Orthorhombic PdCo2B from first principles

PdCo2B was built from PdNi2B (Cmcm) by replacing Ni by Co.

Method
Structure relaxed by PBEsol in the program VASP. Relaxed separately: the machine-learned potential PET-OMat-S, r2SCAN (GPAW) and GAM (VASP).

Computing times, on virtual CPUs of a shared Intel Xeon server
Method | k-points | One run
PBEsol (VASP) | 14×14×6 | not given
GAM (VASP) | 14×14×6 | not given
r2SCAN (GPAW) | 14×14×6 | 42 min on 8 CPUs
r2SCAN (VASP) | 14×14×6 | not given
PET-OMat-S | n/a | under 1 s on 1 CPU
PBEsol+DMFT (w2dynamics) | 12×12×6 | not given
One run is the wall time to compute the 8-atom cell from scratch, at fixed geometry with those k-points, plus any analysis of its bands, orbitals and charges, which differs between methods. DMFT's k-points and times are for primitive cells, which can have fewer atoms, and one run covers its bands and all the iterations of its loop.

GAM is a nonseparable gradient functional of the Minnesota family, made for molecules, including those with transition metals. The density of states is a broadened average over interpolated bands, and can be 20% or more from the value at the Fermi level itself. Bulk PdCo2B was computed with parallel spins. At its relaxed geometry under PBEsol, the lower of two antiparallel starts ends about 25 meV per magnetic atom higher, and no other order was tried.

Structure
data_PdCo2B
_symmetry_space_group_name_H-M 'Cmcm'
_symmetry_Int_Tables_number 63
_cell_length_a 2.867
_cell_length_b 8.287
_cell_length_c 6.822
_cell_angle_alpha 90
_cell_angle_beta 90
_cell_angle_gamma 90
loop_
_atom_site_label
_atom_site_fract_x
_atom_site_fract_y
_atom_site_fract_z
B1 0 0.2767 0.25
Co1 0 0.1432 0.5655
Pd1 0 0.5734 0.25

Stability
At 0 K, PET-OMat-S finds it unstable, with imaginary vibration in a supercell of 64 atoms (down to 54i cm⁻¹).

Properties
Formation energy (eV/atom): PBEsol gives −0.158, PET-OMat-S gives −0.116
Spin moment per atom (μB): PBEsol gives 0.57, r2SCAN gives 0.74, GAM gives 0.73
Volume per atom (Å³): PBEsol gives 10.13, PET-OMat-S gives 10.55
Bulk modulus (GPa): PET-OMat-S gives 203
Density of states at E_F (states/eV per atom): PBEsol gives 0.83, r2SCAN gives 0.61, GAM gives 0.86

It has no band gap in PBEsol, and the states at the Fermi level are mainly Co d. Dynamical mean-field theory (PBEsol+DMFT in w2dynamics; U = 7.3 eV and J = 0.88 eV on Co d; U = 5.1 eV and J = 0.7 eV on Pd d) describes the paramagnet at 600 K. Such results depend on U and J. The paramagnet is a Fermi liquid. It has a mass enhancement of 2.0 and no large unscreened d moment.